Monoclinic Co2NiCu from first principles

The starting structure is that of Co (P-3m1), with 1/4 of the Co replaced by Ni and 1/4 of the Co replaced by Cu in one ordered arrangement.

Method
Structure relaxed by LDA in the program VASP. Also run on that structure: r2SCAN (GPAW) and PBE (GPAW). Relaxed separately: the machine-learned potential PET-OMat-S.

Computing times, on virtual CPUs of a shared server
Method | k-points | One run
LDA (VASP) | 16×10×16 | not given
PBE (GPAW) | 16×10×16 | 14 min on 8 CPUs
r2SCAN (GPAW) | 16×10×16 | 55 min on 8 CPUs
PET-OMat-S | n/a | under 1 s on 1 CPU
One run is the wall time to compute the 4-atom cell from scratch, at fixed geometry with those k-points, plus any analysis of its bands, orbitals and charges, which differs between methods.

The density of states is a broadened average over interpolated bands, and can be 20% or more from the value at the Fermi level itself. The Fermi velocity is from interpolated bands, which at times puts it 10 to 20% too low. Bulk Co2NiCu was computed with parallel spins. At its relaxed geometry under LDA, one antiparallel start ends about 90 meV per magnetic atom higher, and no other order was tried.

Structure
Monoclinic, Cm (No. 8), with a = 8.916 Å, b = 2.433 Å, c = 4.247 Å, β = 117.1°
Co 2a (0.125, 0, 0.456), 2a (0.871, 0, 0.541)
Ni 2a (0.378, 0, 0.048)
Cu 2a (0.625, 0, 0.955)

Properties
Property | LDA | PET-OMat-S | r2SCAN | PBE
Formation energy (eV/atom) | 0.105 | 0.102 | n/a | n/a
Spin moment per atom (μB) | 0.87 | n/a | 1.06 | 0.93
Volume per atom (Å³) | 10.25 | 11.07 | n/a | n/a
Bulk modulus (GPa) | n/a | 185 | n/a | n/a
Density of states at E_F (states/eV per atom) | 1.19 | n/a | 0.81 | 1.08
Mean Fermi velocity (10⁵ m/s) | 2.1 | n/a | 3.1 | 2.3

It has no band gap in LDA, and the states at the Fermi level are mainly Co d and Ni d.

Stability
At 0 K, PET-OMat-S finds no imaginary vibration in a supercell of 64 atoms. In LDA it is unstable against its elements.